Trigonal Cd3Mg3S4Se2 from first principles

Cd3Mg3S4Se2 was derived from Cd3Zn3S4Se2 (P3m1; itself made from ZnS by substitution) by replacing Zn by Mg.

The geometry is from PBE (our DFT code, 420 eV cutoff) under symmetry constraints. Single-point runs followed with the hybrid HSE06 (VASP). Values from the machine-learned potential SevenNet-0 and PBEsol (VASP) follow a separate relaxation.

Computing times, on virtual CPUs of a shared Intel Xeon (Granite Rapids) server
Method | k-points | One run
PBE (our DFT code) | 7×7×1 | 1.7 min on 1 CPU
PBEsol (VASP) | 7×7×1 | not given
HSE06 (VASP) | 4×4×1 | not given
SevenNet-0 | n/a | under 1 s on 1 CPU
One run is the wall time to compute the 12-atom cell from scratch, at fixed geometry with those k-points, plus any analysis of its bands, orbitals and charges, which differs between methods.

The formation energy's elemental references include the S8 molecule.

Property | Method and value
Band gap (eV) | PBE gives 1.67, HSE06 gives 2.70, PBEsol gives 1.64
Formation energy (eV/atom) | PBE gives −0.991, SevenNet-0 gives −0.974, PBEsol gives −0.955
Volume per atom (Å³) | PBE gives 25.81, SevenNet-0 gives 25.98, PBEsol gives 24.85
Bulk modulus (GPa) | SevenNet-0 gives 49
Harmonic-mean electron mass (m_e) | PBE gives 0.181
Harmonic-mean hole mass (m_e) | PBE gives 0.56

In PBE the gap is direct; the valence edge is mainly S p; the conduction edge is mainly Cd s and S s.

At 0 K, SevenNet-0 finds no imaginary vibration in a supercell of 48 atoms.

The crystal is trigonal (P3m1). Its primitive cell in POSCAR format:
Cd3Mg3S4Se2
1.0
2.0955 -3.6294 0
2.0955 3.6294 0
0 0 20.359
S Mg Se Cd
4 3 2 3
Direct
0.6667 0.3333 0.4615
0.3333 0.6667 0.6296
0.6667 0.3333 0.7849
0.3333 0.6667 0.9529
0.3333 0.6667 0.1692
0.6667 0.3333 0.3402
0.6667 0.3333 0.6636
0.6667 0.3333 0.1264
0.3333 0.6667 0.2968
0.6667 0.3333 0.9947
0.3333 0.6667 0.5036
0.3333 0.6667 0.8267